Relaxed structures: C3NH5Br

Sheets with different numbers of layers were taken from layered C3NH5Br, stacked as in the bulk. Each sheet stands free in vacuum, and its atoms and in-plane lattice relaxed.

C3NH5Br (P-1), relaxed in HSE06+D3 (VASP):
{"group": "P-1", "cell": {"a": 4.586, "b": 6.065, "c": 8.554, "alpha": 104.31, "beta": 104.73, "gamma": 99.68}, "sites": [["Br", "2i", 0.2073, 0.3051, 0.6397], ["C", "2i", 0.0492, 0.2215, 0.1129], ["C", "2i", 0.182, 0.8482, 0.0421], ["C", "2i", 0.2276, 0.0688, 0.1531], ["H", "2i", 0.0881, 0.3937, 0.2015], ["H", "2i", 0.3249, 0.7316, 0.0759], ["H", "2i", 0.3721, 0.1767, 0.4165], ["H", "2i", 0.3842, 0.6947, 0.6659], ["H", "2i", 0.4045, 0.9782, 0.6694], ["N", "2i", 0.4676, 0.145, 0.3166]]}

C3NH5Br (P-1), relaxed in rVV10 (our DFT code):
{"group": "P-1", "cell": {"a": 4.477, "b": 6.098, "c": 8.595, "alpha": 103.85, "beta": 103.98, "gamma": 100.61}, "sites": [["Br", "2i", 0.1914, 0.3045, 0.6408], ["C", "2i", 0.0543, 0.2232, 0.1113], ["C", "2i", 0.1788, 0.8453, 0.0444], ["C", "2i", 0.229, 0.0675, 0.1534], ["H", "2i", 0.0978, 0.3962, 0.1986], ["H", "2i", 0.3194, 0.7272, 0.0802], ["H", "2i", 0.3676, 0.1728, 0.4172], ["H", "2i", 0.3722, 0.6952, 0.6631], ["H", "2i", 0.399, 0.9812, 0.667], ["N", "2i", 0.4713, 0.1427, 0.3182]]}

C3NH5Br (P-1), relaxed in r2SCAN+D3(BJ) (our DFT code):
{"group": "P-1", "cell": {"a": 4.459, "b": 6.088, "c": 8.534, "alpha": 103.78, "beta": 104.02, "gamma": 101.27}, "sites": [["Br", "2i", 0.1943, 0.3059, 0.6389], ["C", "2i", 0.0548, 0.2207, 0.114], ["C", "2i", 0.1784, 0.8459, 0.0421], ["C", "2i", 0.2289, 0.0656, 0.1537], ["H", "2i", 0.0997, 0.3918, 0.2033], ["H", "2i", 0.3185, 0.7284, 0.0763], ["H", "2i", 0.3687, 0.1685, 0.4169], ["H", "2i", 0.3705, 0.6994, 0.6621], ["H", "2i", 0.4013, 0.9841, 0.6679], ["N", "2i", 0.4715, 0.1391, 0.3183]]}

C3NH5Br (P-1), relaxed in r2SCAN+rVV10 (our DFT code):
{"group": "P-1", "cell": {"a": 4.446, "b": 6.089, "c": 8.495, "alpha": 103.73, "beta": 103.67, "gamma": 101.74}, "sites": [["Br", "2i", 0.1919, 0.3063, 0.6394], ["C", "2i", 0.0574, 0.2202, 0.1157], ["C", "2i", 0.1769, 0.8447, 0.0403], ["C", "2i", 0.2298, 0.064, 0.1535], ["H", "2i", 0.1048, 0.3912, 0.2065], ["H", "2i", 0.3159, 0.7261, 0.0731], ["H", "2i", 0.366, 0.7022, 0.662], ["H", "2i", 0.3701, 0.1656, 0.4174], ["H", "2i", 0.4012, 0.9879, 0.6689], ["N", "2i", 0.4733, 0.1362, 0.3182]]}

C3NH5Br (P-1), relaxed in LDA (CP2K):
{"group": "P-1", "cell": {"a": 4.272, "b": 5.888, "c": 8.581, "alpha": 103.17, "beta": 103.59, "gamma": 100.49}, "sites": [["Br", "2i", 0.1812, 0.3001, 0.6332], ["C", "2i", 0.0467, 0.2271, 0.1074], ["C", "2i", 0.1835, 0.8425, 0.0489], ["C", "2i", 0.2266, 0.0686, 0.1546], ["H", "2i", 0.0844, 0.405, 0.1933], ["H", "2i", 0.3314, 0.7218, 0.0892], ["H", "2i", 0.3501, 0.1734, 0.416], ["H", "2i", 0.3717, 0.6858, 0.6619], ["H", "2i", 0.3963, 0.9843, 0.6645], ["N", "2i", 0.4651, 0.1438, 0.3177]]}

A sheet of C3NH5Br (P-1), 1 layer, relaxed in HSE06+D3 (VASP):
20
Lattice="8.928 0.3482 0 -1.8667 4.9885 0 0 0 16.8429" pbc="T T F"
Br 4.355 1.599 6.373
H 7.597 1.497 6.677
H 0.984 1.903 7.18
H 4.469 3.559 7.28
H 3.903 5.158 7.295
C 8.186 0.999 7.437
C 0.545 1.076 7.724
N 4.455 4.455 7.833
H 3.147 1.09 8.136
C 5.79 4.916 8.138
C 1.272 0.42 8.705
H 3.915 4.247 8.707
N 2.606 0.882 9.01
C 6.517 4.261 9.119
C -1.125 4.338 9.406
H 3.158 0.179 9.548
H 2.592 1.778 9.563
H 6.078 3.434 9.663
H -0.536 3.839 10.166
Br 2.706 3.738 10.47

A sheet of C3NH5Br (P-1), 1 layer, relaxed in rVV10 (our DFT code):
20
Lattice="8.9434 0.3331 0 -1.884 5.1598 0 0 0 16.8429" pbc="T T F"
Br 4.386 1.661 6.397
H 7.56 1.558 6.746
H 4.469 3.676 7.246
H 0.938 2.006 7.278
H 3.887 5.296 7.261
C 8.172 1.029 7.475
C 0.519 1.135 7.778
N 4.444 4.582 7.801
C 5.787 5.059 8.122
H 3.167 1.13 8.162
C 1.273 0.434 8.721
H 3.893 4.363 8.681
N 2.616 0.911 9.042
C 6.541 4.358 9.064
C -1.113 4.464 9.368
H 3.172 0.197 9.582
H 2.59 1.817 9.596
H 6.121 3.487 9.565
H -0.501 3.935 10.097
Br 2.673 3.832 10.446

A sheet of C3NH5Br (P-1), 1 layer, relaxed in r2SCAN+D3(BJ) (our DFT code):
20
Lattice="8.9277 0.2755 0 -1.9126 5.1268 0 0 0 16.8429" pbc="T T F"
Br 4.369 1.618 6.433
H 7.569 1.516 6.758
H 4.433 3.628 7.248
H 0.956 1.993 7.3
H 3.867 5.238 7.261
C 8.17 0.98 7.483
C 0.528 1.127 7.79
N 4.412 4.526 7.795
C 5.747 4.985 8.118
H 3.153 1.09 8.177
C 1.268 0.417 8.724
H 3.862 4.313 8.666
N 2.603 0.876 9.048
C 6.487 4.275 9.053
C -1.155 4.422 9.36
H 6.059 3.41 9.542
H 3.148 0.164 9.582
H 2.582 1.775 9.595
H -0.554 3.887 10.085
Br 2.646 3.784 10.409

A sheet of C3NH5Br (P-1), 1 layer, relaxed in r2SCAN+rVV10 (our DFT code):
20
Lattice="8.9 0.2863 0 -1.9018 5.1528 0 0 0 16.8429" pbc="T T F"
Br 4.36 1.635 6.441
H 7.567 1.48 6.703
H 4.428 3.652 7.239
H 0.979 1.955 7.252
H 3.856 5.263 7.251
C 8.157 0.965 7.452
C 0.54 1.106 7.763
N 4.401 4.551 7.786
C 5.734 5.017 8.115
H 3.148 1.104 8.188
C 1.265 0.422 8.728
H 3.85 4.335 8.655
N 2.597 0.888 9.057
C 6.458 4.333 9.08
C -1.159 4.474 9.391
H 3.142 0.176 9.591
H 2.571 1.787 9.604
H 6.02 3.484 9.591
H -0.568 3.959 10.139
Br 2.639 3.804 10.402

A sheet of C3NH5Br (P-1), 2 layers, relaxed in HSE06+D3 (VASP):
40
Lattice="8.6941 0.1138 0 -1.9546 5.4859 0 0 0 21.1231" pbc="T T F"
Br 4.137 1.658 6.326
H 7.089 1.531 6.912
H 4.016 3.795 7.009
H 3.467 5.418 7.054
C 7.743 0.877 7.477
H 0.702 2.131 7.504
N 4 4.683 7.563
C 0.332 1.163 7.813
C 5.346 5.116 7.883
H 3.032 0.996 8.055
H 3.467 4.455 8.432
C 1.137 0.311 8.552
C 6.155 4.257 8.604
N 2.468 0.749 8.912
H 5.795 3.281 8.91
C -1.26 4.547 8.948
H 1.035 5.509 9.436
H 2.434 1.631 9.472
H -0.614 3.892 9.521
Br 2.227 3.707 10.18
Br 5.746 1.491 10.943
H -0.107 1.192 11.602
H 5.539 3.567 11.651
H 4.984 5.175 11.687
C 0.539 0.537 12.175
H 2.178 1.916 12.213
N 5.505 4.448 12.211
C 1.818 0.941 12.519
C 6.836 4.887 12.572
H 4.506 0.742 12.691
H 4.941 4.202 13.068
C 2.627 0.081 13.24
C -1.053 3.921 13.31
N 3.973 0.515 13.56
H 7.271 3.066 13.62
C 0.23 4.321 13.646
H 3.957 1.402 14.114
H 2.551 5.266 14.069
H 0.884 3.667 14.211
Br 3.837 3.54 14.797

A sheet of C3NH5Br (P-1), 2 layers, relaxed in rVV10 (our DFT code):
40
Lattice="8.7159 0.0846 0 -1.9793 5.6124 0 0 0 21.1231" pbc="T T F"
Br 4.272 1.777 6.454
H 7.16 1.634 7.147
H 4.088 3.946 7.097
H 3.539 5.596 7.148
C 7.836 0.949 7.658
N 4.07 4.843 7.657
H 0.775 2.254 7.754
C 0.416 1.256 8
C 5.434 5.274 7.987
H 3.166 1.063 8.18
H 3.53 4.608 8.533
C 6.27 4.366 8.636
C 1.248 0.357 8.67
H 5.919 3.362 8.876
N 2.596 0.792 9.041
C -1.155 4.68 8.99
H -0.488 3.994 9.513
H 3.121 0.047 9.556
H 2.564 1.672 9.622
Br 2.283 3.785 10.298
Br 5.692 1.497 10.825
H 5.411 3.61 11.501
H -0.253 1.203 11.61
H 4.854 5.234 11.567
C 0.414 0.517 12.133
N 5.379 4.49 12.082
H 2.055 1.919 12.247
C 1.705 0.915 12.487
C 6.727 4.924 12.453
H 4.445 0.673 12.59
H 4.808 4.218 12.943
C -1.157 3.941 13.123
C 0.561 5.62 13.136
H 7.199 3.028 13.369
N 3.905 0.439 13.466
C 0.139 4.332 13.465
H 3.886 1.336 14.026
H 0.815 3.647 13.976
H 2.456 5.298 13.975
Br 3.703 3.504 14.669

A sheet of C3NH5Br (P-1), 2 layers, relaxed in r2SCAN+D3(BJ) (our DFT code):
40
Lattice="8.6499 0.0608 0 -1.9795 5.5941 0 0 0 21.1231" pbc="T T F"
Br 4.204 1.772 6.504
H 4.02 3.948 7.113
H 7.107 1.617 7.161
H 3.487 5.584 7.171
C 7.772 0.931 7.67
N 4.009 4.834 7.67
H 0.777 2.239 7.775
C 0.41 1.251 8.016
C 5.363 5.25 7.999
H 3.13 1.05 8.214
H 3.478 4.597 8.538
C 6.183 4.341 8.646
C 1.227 0.352 8.687
H 5.825 3.346 8.881
C -1.183 4.666 9.004
N 2.563 0.775 9.064
H -0.527 3.981 9.528
H 3.078 0.036 9.574
H 2.532 1.646 9.64
Br 2.258 3.758 10.278
Br 5.642 1.48 10.846
H 5.368 3.592 11.484
H 4.822 5.202 11.549
H -0.222 1.196 11.595
C 0.433 0.511 12.119
N 5.338 4.463 12.059
H 2.075 1.891 12.242
C 6.673 4.886 12.436
C 1.717 0.897 12.477
H 4.423 0.641 12.585
H 4.77 4.188 12.909
C -1.16 3.926 13.107
C 0.558 5.582 13.125
H 7.123 2.998 13.349
N 3.891 0.404 13.454
C 0.128 4.307 13.453
H 3.88 1.29 14.01
H 0.794 3.621 13.962
H 2.434 5.248 13.952
Br 3.697 3.466 14.619

A sheet of C3NH5Br (P-1), 2 layers, relaxed in r2SCAN+rVV10 (our DFT code):
40
Lattice="8.5952 0.0424 0 -1.9789 5.5989 0 0 0 21.1231" pbc="T T F"
Br 4.113 1.782 6.503
H 7.033 1.613 7.135
H 3.917 3.959 7.088
H 3.39 5.6 7.155
N 3.91 4.844 7.648
C 7.689 0.922 7.652
H 0.761 2.236 7.77
C 0.382 1.251 8.011
C 5.269 5.25 7.979
H 3.09 1.046 8.239
H 3.38 4.607 8.519
C 6.075 4.336 8.637
C 1.184 0.347 8.693
H 5.705 3.343 8.869
C -1.236 4.669 9.007
N 2.518 0.766 9.086
H -0.59 3.979 9.539
H 3.03 0.021 9.595
H 2.481 1.634 9.667
Br 2.216 3.752 10.293
Br 5.623 1.469 10.83
H 5.358 3.588 11.456
H 4.81 5.2 11.528
H -0.166 1.2 11.584
N 5.321 4.456 12.037
C 0.48 0.51 12.116
H 2.134 1.878 12.254
C 6.655 4.874 12.43
C 1.764 0.886 12.486
H 4.459 0.615 12.604
H 4.75 4.176 12.884
C -1.138 3.928 13.112
C 0.592 5.571 13.144
H 7.078 2.985 13.353
N 3.929 0.378 13.475
C 0.151 4.299 13.471
H 3.922 1.262 14.035
H 0.807 3.609 13.988
H 2.471 5.22 13.968
Br 3.726 3.439 14.62

A sheet of C3NH5Br (P-1), 2 layers, relaxed in LDA (CP2K):
40
Lattice="8.6527 0.1818 0 -1.902 5.4595 0 0 0 21.1231" pbc="T T F"
Br 4.325 1.789 6.677
H 4.176 3.86 7.274
H 3.611 5.531 7.322
H 7.08 1.73 7.377
C 7.79 1.044 7.848
N 4.159 4.774 7.828
H 0.76 2.28 7.952
C 5.499 5.208 8.135
C 0.422 1.265 8.168
H 3.187 1.087 8.254
C 6.363 4.307 8.728
H 3.616 4.534 8.715
C 1.284 0.371 8.78
H 6.031 3.287 8.946
N 2.608 0.808 9.126
C -1.01 4.534 9.064
H 3.15 0.066 9.645
H -0.313 3.851 9.558
H 2.582 1.705 9.7
Br 2.377 3.741 10.339
Br 5.598 1.509 10.784
H 5.393 3.545 11.423
H 4.825 5.183 11.478
H -0.365 1.217 11.565
N 5.367 4.441 11.997
C 0.333 0.533 12.059
H 1.944 1.962 12.177
C 6.691 4.879 12.343
H 4.359 0.715 12.409
C 1.612 0.943 12.395
H 4.788 4.162 12.869
C -1.1 3.803 12.955
C 0.574 5.501 12.988
H 7.216 2.97 13.171
N 3.816 0.476 13.295
C 0.185 4.206 13.275
H 0.895 3.52 13.746
H 3.799 1.39 13.849
H 2.462 5.179 13.801
Br 3.65 3.46 14.446
